Relaxed structures: HgGeTe

In HgGeTe, a fraction x of the Ge atoms was replaced by Si. Every composition used one cell of 12 atoms with 4 of these sites, and the atoms and the lattice relaxed.

HgGeTe (P3m1), relaxed in r2SCAN+rVV10 (our DFT code) (doubtful: two programs disagree under rVV10):
{"group": "P3m1", "cell": {"a": 4.189, "c": 5.413}, "sites": [["Ge", "1c", "2/3", "1/3", 0.686], ["Hg", "1a", 0, 0, 0.0006], ["Te", "1b", "1/3", "2/3", 0.4172]]}

HgGeTe (P3m1), relaxed in LDA (CP2K):
{"group": "P3m1", "cell": {"a": 4.08, "c": 5.219}, "sites": [["Ge", "1c", "2/3", "1/3", 0.6979], ["Hg", "1a", 0, 0, 0.0085], ["Te", "1b", "1/3", "2/3", 0.3974]]}

Hg4SiGe3Te4 (P3m1), relaxed in rVV10 (our DFT code) (doubtful: two programs disagree under rVV10):
{"group": "P3m1", "cell": {"a": 8.528, "c": 5.652}, "sites": [["Ge", "3d", 0.0058, 0.5029, 0.6806], ["Hg", "1c", "2/3", "1/3", 0.0117], ["Hg", "3d", 0.162, 0.3241, 0.9981], ["Si", "1a", 0, 0, 0.6742], ["Te", "1b", "1/3", "2/3", 0.4168], ["Te", "3d", 0.3235, 0.1617, 0.4254]]}

Hg2SiGeTe2 (Pm), relaxed in r2SCAN+rVV10 (our DFT code) (doubtful: two programs disagree under rVV10):
{"group": "Pm", "cell": {"a": 5.428, "b": 4.054, "c": 7.07, "beta": 90.52}, "sites": [["Ge", "1b", 0.3003, 0.5, 0.8249], ["Hg", "1a", 0.9982, 0, 0.0128], ["Hg", "1b", 0.0056, 0.5, 0.4874], ["Si", "1a", 0.3152, 0, 0.339], ["Te", "1a", 0.5888, 0, 0.6614], ["Te", "1b", 0.5844, 0.5, 0.1746]]}

Hg2SiGeTe2 (Pm), relaxed in rVV10 (our DFT code) (doubtful: two programs disagree under rVV10):
{"group": "Pm", "cell": {"a": 5.637, "b": 4.219, "c": 7.365, "beta": 90.41}, "sites": [["Ge", "1b", 0.316, 0.5, 0.8267], ["Hg", "1a", 0.9955, 0, 0.0089], ["Hg", "1b", 0.0074, 0.5, 0.4909], ["Si", "1a", 0.3236, 0, 0.3385], ["Te", "1a", 0.5783, 0, 0.6582], ["Te", "1b", 0.5716, 0.5, 0.1769]]}

Hg2SiGeTe2 (Pm), relaxed in LDA (CP2K):
{"group": "Pm", "cell": {"a": 5.231, "b": 4.009, "c": 6.977, "beta": 90.18}, "sites": [["Ge", "1b", 0.2965, 0.5, 0.8272], ["Hg", "1a", 0.995, 0, 0.0123], ["Hg", "1b", 0.0021, 0.5, 0.4884], ["Si", "1a", 0.3045, 0, 0.3393], ["Te", "1a", 0.6027, 0, 0.6607], ["Te", "1b", 0.5916, 0.5, 0.172]]}

Hg4Si3GeTe4 (P3m1), relaxed in rVV10 (our DFT code) (doubtful: two programs disagree under rVV10):
{"group": "P3m1", "cell": {"a": 8.391, "c": 5.641}, "sites": [["Ge", "1c", "2/3", "1/3", 0.6879], ["Hg", "1b", "1/3", "2/3", 0.9877], ["Hg", "3d", 0.3249, 0.1624, 0.9989], ["Si", "3d", 0.1694, 0.3389, 0.6794], ["Te", "1a", 0, 0, 0.4292], ["Te", "3d", 0.0087, 0.5043, 0.4251]]}

HgSiTe (P3m1), relaxed in r2SCAN+rVV10 (our DFT code) (doubtful: two programs disagree under rVV10):
{"group": "P3m1", "cell": {"a": 3.994, "c": 5.427}, "sites": [["Hg", "1a", 0, 0, 0.9948], ["Si", "1c", "2/3", "1/3", 0.6937], ["Te", "1b", "1/3", "2/3", 0.4154]]}

HgSiTe (P3m1), relaxed in rVV10 (our DFT code) (doubtful: two programs disagree under rVV10):
{"group": "P3m1", "cell": {"a": 4.132, "c": 5.694}, "sites": [["Hg", "1a", 0, 0, 0.0055], ["Si", "1c", "2/3", "1/3", 0.3173], ["Te", "1b", "1/3", "2/3", 0.5734]]}
